Trigonal Mg2Zn4Se5Te from first principles

This crystal was derived from Mg2Zn4S5Te (P3; itself made from ZnS by substitution) by replacing S by Se.

r2SCAN: meta-GGA DFT, gave the structure
HSE06: hybrid DFT, relaxed for itself
PBEsol: plane-wave DFT, relaxed for itself
r2SCANh+SOC: hybrid DFT, relaxed for itself

Computing times, on virtual CPUs of a shared AMD EPYC server
Method | k-points | One run
r2SCAN | 4×4×4 | 76 s on 1 CPU
PBEsol | 4×4×4 | 37 s on 1 CPU
r2SCAN+SOC | 4×4×4 | 85 s on 4 CPUs
r2SCANh+SOC | 3×3×3 | 4.2 min on 16 CPUs
HSE06 | 3×3×3 | 79 s on 2 CPUs
One run is the wall time to compute the 12-atom cell from scratch, at fixed geometry with those k-points, plus any analysis of its bands, orbitals and charges, which differs between methods. Semilocal runs correct the energies, forces and stresses of r2SCANh+SOC and HSE06 for a coarse k-mesh, and a single run's time leaves them out.

r2SCANh is a global hybrid on r2SCAN. The HSE06 k-mesh is coarse, which can put its gap about 0.05 eV off.

Trigonal, P3 (No. 143), with a = 7.154 Å, c = 6.736 Å
Mg 1a (0, 0, 0.004), 1b (1/3, 2/3, 0.967)
Se 1a (0, 0, 0.388), 3d (0.3441, 0.0182, 0.871), 1c (2/3, 1/3, 0.373)
Zn 3d (0.3370, 0.0202, 0.506), 1c (2/3, 1/3, 0.004)
Te 1b (1/3, 2/3, 0.382)

At 0 K, r2SCAN finds no imaginary vibration at the zone centre.

Property | r2SCAN | HSE06 | PBEsol | r2SCANh+SOC
Band gap (eV) | 2.23 | 2.63 | 1.58 | 2.64
Formation energy (eV/atom) | −0.986 | −0.994 | −0.787 | n/a
Volume per atom (Å³) | 24.88 | 25.19 | 24.52 | 24.83
Mean static permittivity | 8.7 | n/a | 9.4 | n/a
Bulk modulus (GPa) | n/a | 54 | 55 | n/a
Harmonic-mean electron mass (m_e) | 0.149 | 0.149 | 0.118 | n/a
Harmonic-mean hole mass (m_e) | 0.38 | 0.39 | 0.31 | n/a
Mean electronic permittivity | 5.77 | n/a | 6.60 | n/a
Shear modulus (GPa) | n/a | 23 | 21 | n/a

In r2SCAN the gap is direct; the valence edge is mainly Se p and Te p; the conduction edge is mainly Zn s and Se s.